Relaxed structures: Ga4Al2N5P

The amount of O in Ga4Al2N5P was varied, by putting it in place of one N atom (site 5 of 5) in cells of 48 and 12 atoms. In each cell the atoms and the lattice relaxed.

Ga4Al2N5P (P3m1), relaxed in PBEsol (Quantum ESPRESSO):
{"group": "P3m1", "cell": {"a": 3.248, "c": 16.146}, "sites": [["Al", "1a", 0, 0, 0.316], ["Al", "1c", "2/3", "1/3", 0.1642], ["Ga", "1a", 0, 0, 0.0084], ["Ga", "1a", 0, 0, 0.6899], ["Ga", "1c", "2/3", "1/3", 0.4706], ["Ga", "1c", "2/3", "1/3", 0.8493], ["N", "1a", 0, 0, 0.1987], ["N", "1a", 0, 0, 0.8867], ["N", "1c", "2/3", "1/3", 0.0467], ["N", "1c", "2/3", "1/3", 0.3494], ["N", "1c", "2/3", "1/3", 0.727], ["P", "1a", 0, 0, 0.5431]]}

Ga4Al2N5P (P3m1), relaxed in LAK (VASP):
{"group": "P3m1", "cell": {"a": 3.287, "c": 16.186}, "sites": [["Al", "1a", 0, 0, 0.3161], ["Al", "1c", "2/3", "1/3", 0.1651], ["Ga", "1a", 0, 0, 0.0097], ["Ga", "1a", 0, 0, 0.688], ["Ga", "1c", "2/3", "1/3", 0.472], ["Ga", "1c", "2/3", "1/3", 0.8487], ["N", "1a", 0, 0, 0.1991], ["N", "1a", 0, 0, 0.8868], ["N", "1c", "2/3", "1/3", 0.048], ["N", "1c", "2/3", "1/3", 0.3492], ["N", "1c", "2/3", "1/3", 0.7261], ["P", "1a", 0, 0, 0.5413]]}

Ga4Al2N5P (P3m1), relaxed in rev-vdW-DF2 (CP2K):
{"group": "P3m1", "cell": {"a": 3.28, "c": 16.32}, "sites": [["Al", "1a", 0, 0, 0.3154], ["Al", "1c", "2/3", "1/3", 0.1644], ["Ga", "1a", 0, 0, 0.0089], ["Ga", "1a", 0, 0, 0.6894], ["Ga", "1c", "2/3", "1/3", 0.4705], ["Ga", "1c", "2/3", "1/3", 0.8496], ["N", "1a", 0, 0, 0.1989], ["N", "1a", 0, 0, 0.8872], ["N", "1c", "2/3", "1/3", 0.0478], ["N", "1c", "2/3", "1/3", 0.3487], ["N", "1c", "2/3", "1/3", 0.7269], ["P", "1a", 0, 0, 0.5423]]}

O substituting for N (site 5 of 5) in Ga4Al2N5P (P3m1), 5% O, relaxed in PBE (VASP):
{"group": "P3m1", "cell": {"a": 6.595, "c": 16.253}, "sites": [["Al", "1a", 0, 0, 0.321], ["Al", "1b", "1/3", "2/3", 0.1643], ["Al", "3d", 0.0013, 0.5006, 0.3175], ["Al", "3d", 0.3457, 0.1729, 0.1648], ["Ga", "1a", 0, 0, 0.0083], ["Ga", "1a", 0, 0, 0.6879], ["Ga", "1b", "1/3", "2/3", 0.4718], ["Ga", "1b", "1/3", "2/3", 0.8486], ["Ga", "3d", 0.0002, 0.5001, 0.6886], ["Ga", "3d", 0.001, 0.5005, 0.0083], ["Ga", "3d", 0.3333, 0.1667, 0.8484], ["Ga", "3d", 0.3352, 0.1676, 0.4715], ["N", "1a", 0, 0, 0.8872], ["N", "1b", "1/3", "2/3", 0.0479], ["N", "1b", "1/3", "2/3", 0.3483], ["N", "1b", "1/3", "2/3", 0.7266], ["N", "3d", 0.0005, 0.5003, 0.1995], ["N", "3d", 0.3318, 0.1659, 0.0492], ["N", "3d", 0.3321, 0.1661, 0.3467], ["N", "3d", 0.3331, 0.1665, 0.7262], ["N", "3d", 0.5002, 0.0003, 0.8871], ["O", "1a", 0, 0, 0.2012], ["P", "1a", 0, 0, 0.5397], ["P", "3d", 0.0002, 0.5001, 0.5414]]}

O substituting for N (site 5 of 5) in Ga4Al2N5P (P3m1), 5% O, relaxed in rev-vdW-DF2 (CP2K):
{"group": "P3m1", "cell": {"a": 6.594, "c": 16.281}, "sites": [["Al", "1a", 0, 0, 0.3205], ["Al", "1b", "1/3", "2/3", 0.1639], ["Al", "3d", 0.0013, 0.5007, 0.317], ["Al", "3d", 0.3456, 0.1728, 0.1644], ["Ga", "1a", 0, 0, 0.0082], ["Ga", "1a", 0, 0, 0.6884], ["Ga", "1b", "1/3", "2/3", 0.472], ["Ga", "1b", "1/3", "2/3", 0.8491], ["Ga", "3d", 0.0002, 0.5001, 0.6887], ["Ga", "3d", 0.001, 0.5005, 0.0082], ["Ga", "3d", 0.3334, 0.1667, 0.8489], ["Ga", "3d", 0.3345, 0.1673, 0.4717], ["N", "1a", 0, 0, 0.8874], ["N", "1b", "1/3", "2/3", 0.0478], ["N", "1b", "1/3", "2/3", 0.348], ["N", "1b", "1/3", "2/3", 0.7268], ["N", "3d", 0.0006, 0.5003, 0.1992], ["N", "3d", 0.332, 0.166, 0.0492], ["N", "3d", 0.3321, 0.166, 0.3462], ["N", "3d", 0.3332, 0.1666, 0.7265], ["N", "3d", 0.5001, 0.0003, 0.8872], ["O", "1a", 0, 0, 0.2007], ["P", "1a", 0, 0, 0.5405], ["P", "3d", 0.0001, 0.5001, 0.5416]]}

O substituting for N (site 5 of 5) in Ga4Al2N5P (P3m1), 20% O, relaxed in PBE (VASP):
12
Lattice="3.3261 0 0 -1.6631 -2.8805 0 0 0 -16.2662" pbc="T T T"
N 1.663 -0.96 -14.433
Ga 0 -1.92 -13.799
N 0 -1.92 -11.824
Ga 1.663 -0.96 -11.205
P 1.663 -0.96 -8.81
Ga 0 -1.92 -7.694
N 0 -1.92 -5.59
Al 1.663 -0.96 -5.204
O 1.663 -0.96 -3.244
Al 0 -1.92 -2.673
N 0 -1.92 -0.796
Ga 1.663 -0.96 -0.124

O substituting for N (site 5 of 5) in Ga4Al2N5P (P3m1), 20% O, relaxed in LAK (VASP):
12
Lattice="3.3298 0 0 -1.6649 -2.8837 0 0 0 -16.2087" pbc="T T T"
N 1.665 -0.961 -14.386
Ga 0 -1.922 -13.752
N 0 -1.922 -11.78
Ga 1.665 -0.961 -11.161
P 1.665 -0.961 -8.765
Ga 0 -1.922 -7.68
N 0 -1.922 -5.578
Al 1.665 -0.961 -5.167
O 1.665 -0.961 -3.234
Al 0 -1.922 -2.663
N 0 -1.922 -0.798
Ga 1.665 -0.961 -0.133
